Monoclinic Ta5Nb2MoC8 from first principles

This crystal was modelled from WC (P-6m2) by replacing 25% of the W by Nb in an ordered pattern, then replacing W by Ta, then replacing 16.7% of the Ta by Mo in an ordered pattern.

The geometry is from r2SCAN (our DFT code, 500 eV cutoff) under symmetry constraints. Single-point runs followed with the hybrid HSE06 (our DFT code). Values from the machine-learned potential PET-OMAD-S follow a separate relaxation.

Computing times, on virtual CPUs of a shared AMD EPYC server
Method | k-points | One run
r2SCAN (our DFT code) | 6×6×6 | 2.9 min on 1 CPU
r2SCAN (GPAW) | 6×6×6 | not given
r2SCAN+SOC (our DFT code) | 6×6×6 | 2.3 min on 4 CPUs
HISS (our DFT code) | 6×6×6 | 2.3 min on 8 CPUs
HSE06 (our DFT code) | 6×6×6 | 1.9 min on 8 CPUs
PET-OMAD-S | n/a | under 1 s on 1 CPU
One run is the wall time to compute the 16-atom cell from scratch, at fixed geometry with those k-points, plus any analysis of its bands, orbitals and charges, which differs between methods.

The formation energy's elemental references include diamond-cubic C. HSE06 tends to make a metal's bands too wide and its moments too large, so a GGA is often nearer to measurement. The density of states is a broadened average over interpolated bands, and can be 20% or more from the value at the Fermi level itself.

The crystal is monoclinic (Pm). Its primitive cell in POSCAR format:
Ta5Nb2MoC8
1.0
0 0 -5.7164
-6.0609 0.0014 0
3.0292 5.2497 0
C Nb Mo Ta
8 2 1 5
Direct
0.2427 0.6665 0.3362
0.7529 0.1692 0.3356
0.2575 0.1662 0.832
0.7553 0.6652 0.8297
0.2447 0.6652 0.8297
0.7425 0.1662 0.832
0.7573 0.6665 0.3362
0.2471 0.1692 0.3356
0 0.003 0.9997
0.5 0.501 0.0015
0 0.4988 0.5006
0.5 0.9976 0.4996
0 0.005 0.5045
0.5 0.5009 0.4999
0.5 0.9989 0.9983
0 0.4942 0.9955

At 0 K, PBEsol in our DFT code finds no imaginary vibration at the zone centre.

Formation energy (eV/atom): r2SCAN gives −0.275, PET-OMAD-S gives −0.264
Volume per atom (Å³): r2SCAN gives 11.37, PET-OMAD-S gives 11.17
Bulk modulus (GPa): PET-OMAD-S gives 273
Density of states within 0.4 eV of E_F (states/eV per atom): r2SCAN gives 0.66, HSE06 gives 0.53

It has no band gap in r2SCAN. It has none in HISS or HSE06 either.